Relaxed structures: GaAlTe2

Sheets with different numbers of (0001) layers were taken from layered GaAlTe2, stacked as in the bulk. Each sheet stands free in vacuum, and its atoms and in-plane lattice relaxed.

A sheet of GaAlTe2 (P3m1), 1 layer, relaxed in PBE+D3(BJ) (GPAW):
4
Lattice="4.0642 0 0 -2.0321 3.5197 0 0 0 18.0615" pbc="T T F"
Te 2.032 1.173 6.493
Al 0 0 7.778
Ga 0 0 10.268
Te 2.032 1.173 11.565

A sheet of GaAlTe2 (P3m1), 2 layers, relaxed in PBE+D3(BJ) (GPAW):
8
Lattice="4.0656 0 0 -2.0328 3.5209 0 0 0 26.3903" pbc="T T F"
Te 2.033 1.174 6.478
Al 0 0 7.762
Ga 0 0 10.25
Te 2.033 1.174 11.546
Te 0 0 14.844
Ga 0 2.347 16.136
Al 0 2.347 18.625
Te 0 0 19.909

A sheet of GaAlTe2 (P3m1), 3 layers, relaxed in PBE+D3(BJ) (GPAW):
12
Lattice="4.0636 0 0 -2.0318 3.5192 0 0 0 34.8556" pbc="T T F"
Te 2.032 1.173 6.464
Al 0 0 7.749
Ga 0 0 10.238
Te 2.032 1.173 11.534
Te 0 0 14.83
Ga 0 2.346 16.123
Al 0 2.346 18.61
Te 0 0 19.893
Te 0 2.346 23.316
Al 0 0 24.6
Ga 0 0 27.088
Te 0 2.346 28.385
